Relaxed structures from a DFT study of Hf on Si's site in Si3N4 (P63/m); neutral

They can include metastable forms, forms that only their symmetry keeps from distorting, and reference structures, such as a clean host or a free molecule. Many lattices were held, and may come from another functional.

A supercell with the defect (1 Hf, 48 N and 35 Si atoms), relaxed in r2SCAN:
84
Lattice="3.8027 -6.5864 5.8111 -7.6053 0 5.8111 -3.8027 -6.5864 -5.8111" pbc="T T T"
N -2.788 -8.759 -2.176
N -2.424 -4.595 -2.178
N -6.275 -6.436 -2.125
Si -4.036 -3.944 -2.085
N -1.166 -11.057 -0.98
Si -3.583 -9.289 -0.729
N -5.156 -8.558 -0.708
N -9.003 -6.808 -0.739
N -1.464 -6.759 -0.736
Si -6.225 -5.449 -0.7
Si -1.593 -5.036 -0.724
N -1.382 -1.954 -0.738
N -4.811 -4.449 -0.642
Hf -0.353 -10.483 0.73
N -7.6 -8.78 0.718
N -2.702 -8.849 0.73
N 0.039 -8.545 0.734
Si -6.01 -8.109 0.735
Si -8.98 -7.736 0.726
Si -1.397 -7.66 0.731
N -6.208 -6.392 0.75
N -2.408 -4.583 0.739
N -3.798 -2.191 0.73
Si -2.207 -1.509 0.726
Si -4.002 -3.91 0.765
Si -2.516 -12.071 2.246
Si -5.435 -11.668 2.167
N -3.855 -10.994 2.171
Si -3.589 -9.289 2.187
N -5.162 -8.553 2.179
N -8.999 -6.805 2.194
N -1.476 -6.763 2.198
Si -6.216 -5.437 2.19
Si 1.382 -5.412 2.162
Si -9.164 -5.083 2.195
Si -1.59 -5.041 2.193
N -7.584 -4.389 2.204
N -4.815 -4.422 2.192
N 0.002 -4.375 2.185
Si -7.39 -2.675 2.181
Si 0.212 -2.659 2.178
N -1.373 -1.956 2.184
N -1.166 -11.07 2.435
Si -7.832 -10.506 3.546
N -6.245 -11.215 3.625
N -7.602 -8.79 3.643
N -2.791 -8.767 3.632
N -0.025 -8.815 3.635
Si -6.007 -8.106 3.637
Si 1.567 -8.137 3.608
Si -8.989 -7.744 3.643
Si -1.394 -7.748 3.628
N -6.199 -6.383 3.64
N 1.313 -6.431 3.57
N -2.433 -4.6 3.638
Si -4.014 -3.911 3.624
N -6.585 -2.168 3.63
N -3.801 -2.21 3.62
Si -5.175 -1.165 3.626
Si -2.213 -1.547 3.651
Si 1.292 -5.483 5.015
Si -5.365 -11.675 5.065
N -3.784 -10.979 5.061
Si -3.589 -9.267 5.084
N -5.163 -8.544 5.085
N -1.418 -6.802 5.083
Si -6.219 -5.402 5.069
Si -1.625 -5.08 5.084
N -7.605 -4.372 5.086
N -4.831 -4.382 5.053
N -0.046 -4.407 5.085
Si -7.398 -2.654 5.081
N -6.127 -11.266 6.535
N -2.781 -8.772 6.537
Si -5.963 -8.02 6.531
Si -1.385 -7.751 6.534
N 1.415 -6.36 6.535
N -6.123 -6.312 6.516
N -2.459 -4.636 6.526
Si -4.023 -3.904 6.495
N -6.592 -2.155 6.536
N -4.829 -4.393 7.923
N -5.165 -8.547 7.98
N -1.411 -6.801 7.983

A supercell with the defect (1 Hf, 120 N and 89 Si atoms), relaxed in r2SCAN:
210
Lattice="0 -13.1728 0 -11.408 -6.5864 0 0 0 -14.5277" pbc="T T T"
N -9.928 -17.85 -13.801
N -6.584 -15.357 -13.801
N -3.8 -15.355 -13.802
N -11.361 -15.114 -13.801
Si -9.757 -14.589 -13.801
Si -5.19 -14.332 -13.801
N -9.907 -12.875 -13.801
N -2.389 -12.94 -13.801
N -6.271 -11.223 -13.801
Si -7.831 -10.479 -13.801
Hf -0.347 -10.467 -13.801
N -7.595 -8.771 -13.801
N -2.698 -8.846 -13.801
N -10.392 -8.737 -13.801
Si -6.005 -8.098 -13.801
Si -8.976 -7.731 -13.801
Si -1.395 -7.651 -13.801
N -6.193 -6.375 -13.801
N -2.416 -4.585 -13.801
Si -4.007 -3.901 -13.801
Si -2.207 -1.503 -13.801
N -8.965 -15.117 -12.35
N -5.155 -8.545 -12.357
N -4.807 -4.418 -12.352
Si -9.163 -18.256 -12.33
Si -7.391 -15.845 -12.344
N -5.223 -13.385 -12.347
Si -2.512 -12.063 -12.282
Si -10.015 -11.977 -12.339
Si -5.438 -11.665 -12.349
N -3.856 -10.989 -12.349
N -8.63 -10.948 -12.333
Si -3.585 -9.285 -12.342
Si -11.197 -9.239 -12.346
N -8.992 -6.804 -12.333
N -1.47 -6.757 -12.329
Si -6.211 -5.43 -12.347
Si -1.596 -5.033 -12.338
N -7.584 -4.387 -12.323
N -0.001 -4.37 -12.343
N -1.378 -1.953 -12.342
N -1.162 -11.056 -12.096
N -10.031 -17.792 -10.884
N -6.587 -15.35 -10.89
Si -9.821 -14.69 -10.902
Si -5.187 -14.333 -10.89
N -10.005 -12.961 -10.903
N -6.247 -11.214 -10.888
Si -7.816 -10.485 -10.882
N -10.387 -8.755 -10.889
N -7.589 -8.776 -10.883
N -2.79 -8.766 -10.891
N -0.009 -8.794 -10.896
Si -5.998 -8.103 -10.897
Si -8.976 -7.747 -10.885
Si -1.393 -7.741 -10.895
N -6.183 -6.381 -10.896
N -2.424 -4.594 -10.882
Si -4.02 -3.924 -10.89
N -3.819 -2.215 -10.895
Si -2.23 -1.55 -10.88
N -2.483 -13.02 -10.847
Si -0.225 -10.519 -10.803
Si -9.191 -18.245 -9.434
Si -7.398 -15.851 -9.443
N -8.984 -15.143 -9.448
N -5.223 -13.385 -9.439
Si -10.027 -12.021 -9.442
Si -2.434 -12.037 -9.42
Si -5.398 -11.661 -9.441
N -11.407 -10.981 -9.44
N -8.629 -10.995 -9.438
N -3.806 -10.984 -9.441
N -1.02 -11.029 -9.37
Si -11.197 -9.265 -9.439
Si -3.592 -9.268 -9.438
N -5.174 -8.562 -9.441
N -9.008 -6.796 -9.435
N -1.411 -6.796 -9.441
Si -6.224 -5.438 -9.44
Si -1.59 -5.069 -9.438
N -7.602 -4.395 -9.437
N -4.821 -4.425 -9.439
N -1.377 -1.984 -9.436
N -10.021 -17.79 -7.981
N -11.406 -15.377 -7.986
N -6.59 -15.354 -7.99
Si -9.815 -14.698 -7.991
Si -5.188 -14.335 -7.989
N -9.998 -12.973 -7.991
N -2.409 -12.986 -7.976
N -6.232 -11.208 -7.988
Si -7.816 -10.505 -7.987
Si -0.201 -10.51 -7.961
N -10.39 -8.765 -7.988
N -7.605 -8.79 -7.987
N -2.783 -8.767 -7.988
Si -6.014 -8.114 -7.99
Si -8.985 -7.749 -7.987
Si -1.38 -7.749 -7.989
N -6.196 -6.39 -7.99
N -2.428 -4.624 -7.987
Si -4.013 -3.922 -7.989
N -3.808 -2.206 -7.99
Si -2.217 -1.533 -7.985
Si -9.183 -18.248 -6.538
Si -7.395 -15.854 -6.538
N -8.979 -15.147 -6.538
N -5.218 -13.386 -6.538
Si -10.027 -12.025 -6.538
Si -2.425 -12.03 -6.538
Si -5.395 -11.661 -6.538
N -8.625 -11.006 -6.537
N -3.803 -10.984 -6.538
N -1.02 -11.014 -6.538
Si -11.198 -9.268 -6.538
Si -3.592 -9.267 -6.538
N -5.177 -8.564 -6.538
N -9.009 -6.799 -6.537
N -1.407 -6.799 -6.537
Si -6.22 -5.441 -6.538
Si -1.591 -5.075 -6.538
N -7.596 -4.398 -6.538
N -4.818 -4.423 -6.538
N 0.001 -4.399 -6.538
N -1.377 -1.985 -6.538
N -10.021 -17.79 -5.094
N -11.406 -15.377 -5.088
N -6.59 -15.354 -5.085
Si -9.815 -14.698 -5.084
Si -5.188 -14.335 -5.086
N -9.998 -12.973 -5.084
N -2.41 -12.986 -5.099
N -6.232 -11.208 -5.086
Si -7.816 -10.505 -5.088
Si -0.201 -10.51 -5.114
N -10.39 -8.765 -5.087
N -7.605 -8.79 -5.088
N -2.783 -8.767 -5.087
Si -6.014 -8.114 -5.085
Si -8.985 -7.749 -5.088
Si -1.38 -7.749 -5.086
N -6.196 -6.39 -5.085
N -2.428 -4.624 -5.088
Si -4.013 -3.922 -5.086
N -3.808 -2.206 -5.085
Si -2.217 -1.533 -5.09
Si -2.434 -12.037 -3.655
N -1.02 -11.029 -3.705
Si -9.191 -18.245 -3.641
Si -7.398 -15.851 -3.633
N -8.984 -15.143 -3.627
N -5.223 -13.385 -3.636
Si -10.027 -12.021 -3.633
Si -5.398 -11.661 -3.634
N -11.407 -10.981 -3.635
N -8.629 -10.995 -3.637
N -3.806 -10.984 -3.634
Si -11.197 -9.265 -3.636
Si -3.592 -9.268 -3.637
N -5.174 -8.562 -3.634
N -9.008 -6.796 -3.64
N -1.411 -6.796 -3.634
Si -6.224 -5.438 -3.635
Si -1.59 -5.069 -3.637
N -7.602 -4.395 -3.638
N -4.821 -4.425 -3.636
N -1.377 -1.984 -3.64
Si -0.225 -10.519 -2.272
N -10.031 -17.792 -2.191
N -6.587 -15.35 -2.185
Si -9.821 -14.69 -2.173
Si -5.187 -14.333 -2.185
N -10.005 -12.961 -2.172
N -2.483 -13.02 -2.228
N -6.247 -11.214 -2.187
Si -7.816 -10.485 -2.193
N -10.387 -8.755 -2.187
N -7.589 -8.776 -2.192
N -2.79 -8.766 -2.184
N -0.009 -8.794 -2.179
Si -5.998 -8.103 -2.178
Si -8.976 -7.747 -2.19
Si -1.393 -7.741 -2.18
N -6.183 -6.381 -2.179
N -2.424 -4.594 -2.193
Si -4.02 -3.924 -2.185
N -3.819 -2.215 -2.18
Si -2.23 -1.55 -2.195
N -1.162 -11.056 -0.979
Si -2.512 -12.063 -0.793
N -7.584 -4.387 -0.752
Si -9.163 -18.256 -0.745
Si -7.391 -15.845 -0.731
N -8.965 -15.117 -0.725
N -5.223 -13.385 -0.728
Si -10.015 -11.977 -0.736
Si -5.438 -11.665 -0.726
N -3.856 -10.989 -0.725
N -8.63 -10.948 -0.742
Si -3.585 -9.285 -0.733
Si -11.197 -9.239 -0.73
N -5.155 -8.545 -0.718
N -8.992 -6.804 -0.742
N -1.47 -6.757 -0.746
Si -6.211 -5.43 -0.729
Si -1.596 -5.033 -0.737
N -4.807 -4.418 -0.723
N -0.001 -4.37 -0.732
N -1.378 -1.953 -0.733

A supercell with the defect (1 Hf, 48 N and 35 Si atoms), relaxed in HSE06:
84
Lattice="3.7991 -6.5802 5.8041 -7.5982 0 5.8041 -3.7991 -6.5802 -5.8041" pbc="T T T"
N -2.783 -8.754 -2.174
N -2.422 -4.594 -2.177
N -6.269 -6.436 -2.123
Si -4.034 -3.944 -2.082
N -1.166 -11.05 -0.977
Si -3.575 -9.285 -0.729
N -5.149 -8.555 -0.707
N -8.993 -6.803 -0.738
N -1.461 -6.755 -0.736
Si -6.22 -5.449 -0.7
Si -1.591 -5.032 -0.724
N -1.379 -1.957 -0.737
N -4.808 -4.45 -0.641
Hf -0.354 -10.474 0.729
N -7.591 -8.776 0.716
N -2.696 -8.844 0.729
N 0.041 -8.541 0.733
Si -6.002 -8.108 0.733
Si -8.969 -7.731 0.725
Si -1.393 -7.653 0.73
N -6.202 -6.391 0.748
N -2.407 -4.581 0.738
N -3.794 -2.193 0.729
Si -2.203 -1.514 0.725
Si -3.999 -3.91 0.764
Si -2.515 -12.066 2.243
Si -5.43 -11.659 2.165
N -3.851 -10.987 2.168
Si -3.581 -9.284 2.184
N -5.155 -8.55 2.176
N -8.989 -6.801 2.19
N -1.473 -6.758 2.195
Si -6.211 -5.437 2.187
Si 1.38 -5.412 2.159
Si -9.155 -5.079 2.191
Si -1.588 -5.037 2.19
N -7.576 -4.389 2.201
N -4.811 -4.423 2.189
N 0.003 -4.375 2.182
Si -7.38 -2.677 2.178
Si 0.215 -2.661 2.175
N -1.37 -1.959 2.181
N -1.166 -11.064 2.43
Si -7.827 -10.499 3.541
N -6.24 -11.207 3.621
N -7.594 -8.786 3.638
N -2.786 -8.761 3.627
N -0.024 -8.811 3.63
Si -6 -8.104 3.632
Si 1.567 -8.136 3.604
Si -8.978 -7.739 3.638
Si -1.389 -7.743 3.623
N -6.194 -6.382 3.635
N 1.312 -6.431 3.565
N -2.431 -4.598 3.633
Si -4.012 -3.91 3.619
N -6.576 -2.169 3.625
N -3.797 -2.212 3.615
Si -2.209 -1.552 3.647
Si -5.167 -1.165 3.621
Si 1.289 -5.484 5.009
N -4.827 -4.382 5.046
Si -5.36 -11.666 5.058
N -3.78 -10.973 5.054
Si -3.583 -9.262 5.077
N -5.155 -8.54 5.078
N -1.414 -6.797 5.076
Si -6.215 -5.402 5.062
Si -1.623 -5.076 5.078
N -7.598 -4.371 5.079
N -0.045 -4.406 5.078
Si -7.388 -2.656 5.074
N -6.124 -11.258 6.527
N -2.776 -8.766 6.529
Si -5.955 -8.017 6.523
Si -1.381 -7.746 6.526
N 1.413 -6.36 6.527
N -6.117 -6.31 6.508
N -2.458 -4.634 6.518
Si -4.021 -3.904 6.487
N -6.584 -2.156 6.527
N -4.826 -4.393 7.913
N -5.158 -8.544 7.97
N -1.407 -6.796 7.972

A supercell with the defect (1 Hf, 48 N and 35 Si atoms), relaxed in PBEsol:
84
Lattice="3.8129 -6.6042 5.8211 -7.6259 0 5.8211 -3.8129 -6.6042 -5.8211" pbc="T T T"
N -2.782 -8.784 -2.18
N -2.437 -4.601 -2.182
N -6.297 -6.47 -2.128
Si -4.059 -3.957 -2.088
N -1.182 -11.091 -0.981
Si -3.576 -9.322 -0.731
N -5.158 -8.592 -0.708
N -9.025 -6.817 -0.739
N -1.464 -6.771 -0.737
Si -6.25 -5.477 -0.703
Si -1.6 -5.041 -0.726
N -1.377 -1.972 -0.74
N -4.835 -4.468 -0.642
Hf -0.376 -10.51 0.732
N -2.69 -8.882 0.731
N -7.619 -8.807 0.718
N 0.043 -8.578 0.736
Si -6.02 -8.146 0.735
Si -8.995 -7.749 0.727
Si -1.391 -7.677 0.732
N -2.421 -4.589 0.741
N -3.807 -2.201 0.731
Si -2.206 -1.53 0.727
N -6.23 -6.423 0.75
Si -4.024 -3.922 0.767
Si -2.533 -12.12 2.248
Si -5.454 -11.691 2.171
N -3.865 -11.027 2.172
Si -3.582 -9.321 2.191
N -5.165 -8.587 2.182
N -9.02 -6.814 2.196
N -1.477 -6.775 2.201
Si -6.243 -5.465 2.193
Si 1.38 -5.44 2.167
Si -9.197 -5.085 2.197
Si -1.597 -5.046 2.196
N -7.606 -4.404 2.207
N -4.84 -4.44 2.195
N 0.004 -4.391 2.19
Si -7.395 -2.688 2.185
Si 0.228 -2.673 2.181
N -1.367 -1.974 2.188
N -1.182 -11.106 2.438
N -6.27 -11.239 3.631
Si -7.864 -10.533 3.553
N -7.621 -8.815 3.648
N -2.785 -8.792 3.638
N -0.024 -8.844 3.641
Si 1.577 -8.177 3.614
Si -6.016 -8.143 3.642
Si -9.004 -7.758 3.649
Si -1.386 -7.763 3.633
N 1.312 -6.465 3.575
N -6.221 -6.414 3.645
N -2.445 -4.607 3.643
Si -4.037 -3.923 3.629
N -6.589 -2.175 3.635
N -3.81 -2.22 3.625
Si -5.178 -1.16 3.633
Si -2.211 -1.569 3.658
Si 1.286 -5.514 5.024
Si -5.388 -11.695 5.074
N -3.796 -11.012 5.069
Si -3.585 -9.297 5.092
N -5.167 -8.579 5.093
N -1.414 -6.813 5.091
Si -6.244 -5.43 5.077
Si -1.633 -5.086 5.093
N -7.625 -4.387 5.094
N -4.855 -4.398 5.06
N -0.046 -4.423 5.094
Si -7.403 -2.667 5.089
N -6.163 -11.285 6.546
N -2.776 -8.797 6.548
Si -5.971 -8.058 6.542
Si -1.379 -7.766 6.545
N 1.417 -6.393 6.546
N -6.139 -6.342 6.528
N -2.474 -4.644 6.537
Si -4.046 -3.915 6.505
N -6.597 -2.162 6.546
N -4.854 -4.408 7.937
N -5.169 -8.583 7.993
N -1.407 -6.811 7.996
